Relaxed structures: ScBiO2Te

In ScBiO2Te, one Bi atom in 5 was replaced by Ge, Cd or Pb. All runs used one cell of 25 atoms, in which the atoms and the lattice relaxed.

Ge substituting for Bi in ScBiO2Te (I4mm), 1 in 5, relaxed in PBE (VASP):
{"group": "I4", "cell": {"a": 8.548, "c": 12.74}, "sites": [["Bi", "8c", 0.1067, 0.6987, 0.5534], ["Ge", "2a", 0, 0, 0.0805], ["O", "4b", 0, 0.5, 0.1577], ["O", "8c", 0.0981, 0.1945, 0.1609], ["O", "8c", 0.0994, 0.2007, 0.6594], ["Sc", "2a", 0, 0, 0.7301], ["Sc", "8c", 0.098, 0.6987, 0.2314], ["Te", "2a", 0, 0, 0.3966], ["Te", "8c", 0.105, 0.6929, 0.8893]]}

Cd substituting for Bi in ScBiO2Te (I4mm), 1 in 5, relaxed in PBE (VASP):
{"group": "I4", "cell": {"a": 8.602, "c": 12.655}, "sites": [["Bi", "8c", 0.1031, 0.6989, 0.5577], ["Cd", "2a", 0, 0, 0.0423], ["O", "4b", 0, 0.5, 0.1606], ["O", "8c", 0.0987, 0.2, 0.6614], ["O", "8c", 0.1019, 0.2031, 0.1602], ["Sc", "2a", 0, 0, 0.7333], ["Sc", "8c", 0.0979, 0.7068, 0.2286], ["Te", "2a", 0, 0, 0.3873], ["Te", "8c", 0.0957, 0.705, 0.8961]]}

Pb substituting for Bi in ScBiO2Te (I4mm), 1 in 5, relaxed in PBE (VASP):
{"group": "I4", "cell": {"a": 8.621, "c": 12.801}, "sites": [["Bi", "8c", 0.1031, 0.6999, 0.758], ["O", "4b", 0, 0.5, 0.3578], ["O", "8c", 0.0964, 0.2009, 0.861], ["O", "8c", 0.1042, 0.2043, 0.3638], ["Pb", "2a", 0, 0, 0.2455], ["Sc", "2a", 0, 0, 0.9303], ["Sc", "8c", 0.0964, 0.702, 0.4305], ["Te", "2a", 0, 0, 0.5924], ["Te", "8c", 0.1017, 0.6922, 0.0907]]}
